Relaxed structures: BiSbTe3

Biaxial strain was applied to a sheet of BiSbTe3 in its plane. Positive strain is tensile. Only the atoms relaxed in the strained cells.

A sheet of BiSbTe3, relaxed in PBE+D3 (CP2K):
10
Lattice="7.56 0 0 0 4.3567 0 0 0 20.4377" pbc="T T F"
Te 1.191 2.178 6.444
Te 5.104 0 6.488
Bi 2.514 0 8.182
Sb 6.312 2.178 8.216
Te 0 0 10.219
Te 3.78 2.178 10.219
Sb 1.248 2.178 12.222
Bi 5.046 0 12.255
Te 2.456 0 13.95
Te 6.369 2.178 13.994

A sheet of BiSbTe3, -3% biaxial strain in its plane, relaxed in PBEsol (VASP):
10
Lattice="7.2242 0 0 0 4.1593 0 0 0 20.4377" pbc="T T F"
Te 4.893 0 6.422
Te 1.121 2.08 6.365
Bi 2.403 0 8.131
Sb 6.032 2.08 8.19
Te 0 0 10.219
Te 3.612 2.08 10.219
Sb 1.192 2.08 12.248
Bi 4.822 0 12.306
Te 2.331 0 14.015
Te 6.103 2.08 14.073

A sheet of BiSbTe3, -3% biaxial strain in its plane, relaxed in PBE+D3 (CP2K):
10
Lattice="7.333 0 0 0 4.2262 0 0 0 20.4377" pbc="T T F"
Te 1.16 2.113 6.335
Te 4.949 0 6.384
Bi 2.44 0 8.131
Sb 6.124 2.113 8.163
Te 0 0 10.219
Te 3.667 2.113 10.219
Bi 4.894 0 12.307
Sb 1.209 2.113 12.275
Te 2.384 0 14.054
Te 6.173 2.113 14.103

A sheet of BiSbTe3, -1.5% biaxial strain in its plane, relaxed in PBEsol (VASP):
10
Lattice="7.3359 0 0 0 4.2236 0 0 0 20.4377" pbc="T T F"
Te 1.135 2.112 6.425
Te 4.971 0 6.48
Bi 2.44 0 8.159
Sb 6.124 2.112 8.221
Te 0 0 10.219
Te 3.668 2.112 10.219
Sb 1.212 2.112 12.217
Bi 4.896 0 12.279
Te 2.365 0 13.958
Te 6.201 2.112 14.013

A sheet of BiSbTe3, -1.5% biaxial strain in its plane, relaxed in PBE+D3 (CP2K):
10
Lattice="7.4464 0 0 0 4.2915 0 0 0 20.4377" pbc="T T F"
Te 5.027 0 6.436
Te 1.176 2.146 6.39
Bi 2.477 0 8.157
Sb 6.218 2.146 8.189
Te 0 0 10.219
Te 3.723 2.146 10.219
Sb 1.228 2.146 12.249
Bi 4.97 0 12.281
Te 2.42 0 14.002
Te 6.271 2.146 14.048

A sheet of BiSbTe3, +1.5% biaxial strain in its plane, relaxed in PBE+D3 (CP2K):
10
Lattice="7.6732 0 0 0 4.4222 0 0 0 20.4377" pbc="T T F"
Te 5.183 0 6.54
Te 1.206 2.211 6.498
Bi 2.552 0 8.206
Sb 6.407 2.211 8.242
Te 0 0 10.219
Te 3.837 2.211 10.219
Bi 5.121 0 12.231
Sb 1.266 2.211 12.196
Te 2.491 0 13.898
Te 6.467 2.211 13.94

A sheet of BiSbTe3, +3% biaxial strain in its plane, relaxed in PBE+D3 (CP2K):
10
Lattice="7.7866 0 0 0 4.4876 0 0 0 20.4377" pbc="T T F"
Te 5.261 0 6.591
Te 1.222 2.244 6.551
Bi 2.589 0 8.231
Sb 6.501 2.244 8.267
Te 0 0 10.219
Te 3.893 2.244 10.219
Bi 5.197 0 12.207
Sb 1.285 2.244 12.171
Te 2.525 0 13.847
Te 6.565 2.244 13.886
